Relaxed structures: SnSb

Biaxial strain was applied to SnSb in the (001) plane. Positive strain is tensile. The atoms and the rest of the lattice relaxed, so that the only stress is the imposed one.

SnSb (Fm-3m), relaxed in WC (Quantum ESPRESSO):
{"group": "Fm-3m", "cell": {"a": 6.097}, "sites": [["Sb", "4b", 0, 0, 0.5], ["Sn", "4a", 0, 0, 0]]}

SnSb (Fm-3m), +1% biaxial strain in the (001) plane, relaxed in r2SCAN (VASP):
{"group": "I4/mmm", "cell": {"a": 4.386, "c": 6.128}, "sites": [["Sb", "2b", 0, 0, 0.5], ["Sn", "2a", 0, 0, 0]]}

SnSb (Fm-3m), +1% biaxial strain in the (001) plane, relaxed in PBEsol (GPAW):
{"group": "I4/mmm", "cell": {"a": 4.34, "c": 6.066}, "sites": [["Sb", "2b", 0, 0, 0.5], ["Sn", "2a", 0, 0, 0]]}

SnSb (Fm-3m), +1% biaxial strain in the (001) plane, relaxed in LDA (CP2K):
{"group": "I4/mmm", "cell": {"a": 4.317, "c": 6.033}, "sites": [["Sb", "2b", 0, 0, 0.5], ["Sn", "2a", 0, 0, 0]]}

SnSb (Fm-3m), +2% biaxial strain in the (001) plane, relaxed in r2SCAN (VASP):
{"group": "I4/mmm", "cell": {"a": 4.429, "c": 6.114}, "sites": [["Sb", "2b", 0, 0, 0.5], ["Sn", "2a", 0, 0, 0]]}

SnSb (Fm-3m), +2% biaxial strain in the (001) plane, relaxed in PBEsol (GPAW):
{"group": "I4/mmm", "cell": {"a": 4.383, "c": 6.049}, "sites": [["Sb", "2b", 0, 0, 0.5], ["Sn", "2a", 0, 0, 0]]}

SnSb (Fm-3m), +2% biaxial strain in the (001) plane, relaxed in LDA (CP2K):
{"group": "I4/mmm", "cell": {"a": 4.359, "c": 6.021}, "sites": [["Sb", "2b", 0, 0, 0.5], ["Sn", "2a", 0, 0, 0]]}

SnSb (Fm-3m), +3% biaxial strain in the (001) plane, relaxed in r2SCAN (VASP):
{"group": "I4/mmm", "cell": {"a": 4.473, "c": 6.094}, "sites": [["Sb", "2b", 0, 0, 0.5], ["Sn", "2a", 0, 0, 0]]}

SnSb (Fm-3m), +3% biaxial strain in the (001) plane, relaxed in PBEsol (GPAW):
{"group": "I4/mmm", "cell": {"a": 4.426, "c": 6.03}, "sites": [["Sb", "2b", 0, 0, 0.5], ["Sn", "2a", 0, 0, 0]]}

SnSb (Fm-3m), +3% biaxial strain in the (001) plane, relaxed in WC (Quantum ESPRESSO):
{"group": "I4/mmm", "cell": {"a": 4.441, "c": 6.05}, "sites": [["Sb", "2b", 0, 0, 0.5], ["Sn", "2a", 0, 0, 0]]}

SnSb (Fm-3m), +3% biaxial strain in the (001) plane, relaxed in SCAN (GPAW):
{"group": "I4/mmm", "cell": {"a": 4.451, "c": 6.07}, "sites": [["Sb", "2b", 0, 0, 0.5], ["Sn", "2a", 0, 0, 0]]}

SnSb (Fm-3m), +3% biaxial strain in the (001) plane, relaxed in LDA (CP2K):
{"group": "I4/mmm", "cell": {"a": 4.402, "c": 6.005}, "sites": [["Sb", "2b", 0, 0, 0.5], ["Sn", "2a", 0, 0, 0]]}

SnSb (Fm-3m), +3% biaxial strain in the (001) plane, other dimensions held, relaxed in r2SCAN (VASP):
{"group": "I4/mmm", "cell": {"a": 4.473, "c": 6.141}, "sites": [["Sb", "2b", 0, 0, 0.5], ["Sn", "2a", 0, 0, 0]]}

SnSb (Fm-3m), +3% biaxial strain in the (001) plane, other dimensions held, relaxed in PBEsol (GPAW):
{"group": "I4/mmm", "cell": {"a": 4.426, "c": 6.077}, "sites": [["Sb", "2b", 0, 0, 0.5], ["Sn", "2a", 0, 0, 0]]}

SnSb (Fm-3m), +3% biaxial strain in the (001) plane, other dimensions held, relaxed in LDA (CP2K):
{"group": "I4/mmm", "cell": {"a": 4.402, "c": 6.044}, "sites": [["Sb", "2b", 0, 0, 0.5], ["Sn", "2a", 0, 0, 0]]}
